Sr6S5Te (C2/m)

Sr6S5Te was modelled from Ba6S5Te (C2/m) by replacing Ba by Sr.

How was it computed?
We optimised the atoms and lattice with plane-wave HSE06 in our DFT code, keeping the symmetry. We then ran G0W0@r2SCAN (VASP) on the result. For comparison we relaxed it with r2SCAN (our DFT code).

Computing times, on virtual CPUs of a shared AMD EPYC server
Method | k-points | One run
HSE06 (our DFT code) | 4×4×3 | 74 s on 2 CPUs
r2SCAN (our DFT code) | 4×4×3 | 63 s on 1 CPU
r2SCAN+rVV10 (our DFT code) | 4×4×3 | 43 s on 1 CPU
G0W0@r2SCAN (VASP) | 3×3×2 | not given
evGW@r2SCAN (VASP) | 2×2×2 | not given
One run is the wall time to compute the 12-atom cell from scratch, at fixed geometry with those k-points, plus any analysis of its bands, orbitals and charges, which differs between methods.

The G0W0@r2SCAN k-mesh misses a band edge, which was reached by a step of 0.31 eV along the r2SCAN bands. Spin-orbit coupling is left out of the properties listed below, though the crystal holds Te. The formation energy's elemental references include the S8 molecule.

What does the calculation predict?
Property | HSE06 | G0W0@r2SCAN | r2SCAN
Band gap (eV) | 3.09 | 3.78 | 2.63
Formation energy (eV/atom) | −2.239 | n/a | −2.380
Volume per atom (Å³) | 29.11 | n/a | 29.22
Harmonic-mean hole mass (m_e) | n/a | n/a | 0.56

In HSE06 the gap is indirect. evGW@r2SCAN tends to overestimate gaps. The self-consistent evGW@r2SCAN in the program VASP gives a band gap of 4.05 eV.

What is known of its stability?
At 0 K, HSE06 finds no imaginary vibration at the zone centre.

Where are the atoms?
The crystal is monoclinic (C2/m). Its primitive cell in POSCAR format:
Sr6S5Te
1.0
-1.2615 -6.5277 -3.5534
-1.2615 6.5277 -3.5534
7.5293 0 -0.0004
S Te Sr
5 1 6
Direct
0.5 0.5 0.5
0.6666 0.3334 0
0.3334 0.6666 0
0.835 0.165 0.5
0.165 0.835 0.5
0 0 0
0.2621 0.2621 0.74
0.7379 0.7379 0.26
0.9143 0.5645 0.7444
0.0857 0.4355 0.2556
0.4355 0.0857 0.2556
0.5645 0.9143 0.7444